Computed properties of Mn2BiSb3 (Fmm2)

Mn2BiSb3 was built from Ti2BiSb3 (Fmm2) by replacing Ti by Mn.

Structure relaxed by r2SCAN in the program VASP. Also run on that structure: the hybrid HSE06 (VASP). Relaxed separately: PBEsol (VASP).

Computing times, on virtual CPUs of a shared Intel Xeon server
Method | k-points | One run
r2SCAN (VASP) | 8×8×8 | not given
r2SCAN (GPAW) | 8×8×8 | 12 min on 8 CPUs
PBEsol (VASP) | 8×8×8 | not given
MS1 (VASP) | 8×8×8 | not given
HSE06 (VASP) | 6×6×6 | not given
PBEsol+DMFT (w2dynamics) | 8×8×8 | not given
One run is the wall time to compute the 6-atom cell from scratch, at fixed geometry with those k-points, plus any analysis of its bands, orbitals and charges, which differs between methods. HSE06 (VASP) takes its exact exchange from every second k-point along each axis. DMFT's k-points and times are for primitive cells, which can have fewer atoms, and one run covers its bands and all the iterations of its loop.

r2SCAN tends to overstate a metal's moments. The formation energy's elemental references include antiferromagnetic fcc Mn. HSE06 tends to make a metal's bands too wide and its moments too large, so a GGA is often nearer to measurement. The density of states is a broadened average over interpolated bands, and can be 20% or more from the value at the Fermi level itself. Bulk Mn2BiSb3 was computed with parallel spins. At its relaxed geometry under PBEsol, the lower of two antiparallel starts ends about 25 meV per magnetic atom higher, and no other order was tried. That test may not hold for r2SCAN, which finds much larger moments.

The crystal is orthorhombic (Fmm2). Its primitive cell in POSCAR format:
Mn2BiSb3
1.0
-4.2166 2.5421 4.811
1.4843 2.462 4.811
-2.7323 5.0042 0
Mn Sb Bi
2 3 1
Direct
0.9987 0.9987 0.5013
0.4987 0.4987 0.0013
0.4135 0.4135 0.5865
0.9066 0.5953 0.4047
0.5953 0.9066 0.0934
0.0969 0.0969 0.9031

Property | r2SCAN | HSE06 | PBEsol
Formation energy (eV/atom) | 0.037 | n/a | 0.085
Spin moment per atom (μB) | 1.17 | 1.25 | 0.95
Volume per atom (Å³) | 22.70 | n/a | 20.69
Density of states at E_F (states/eV per atom) | 0.51 | 0.39 | 0.63

It has no band gap in r2SCAN, and the states at the Fermi level are mainly Mn d and Sb p. It has none in HSE06 either. Dynamical mean-field theory (PBEsol+DMFT in w2dynamics; U = 6 eV and J = 0.76 eV on Mn d; a static U of 2 eV on Sb p) describes the paramagnet at 600 K. Such results depend on U and J, and some true Mott insulators stay metals. The paramagnet is a bad metal, in which d electrons of Mn scatter too strongly to form quasiparticles, so it has no mass enhancement. It has unscreened d moments of up to 3.3 μB.

At 0 K, the machine-learned potential MACE-MPA-0 finds no imaginary vibration in a supercell of 48 atoms. In r2SCAN it is unstable against its elements.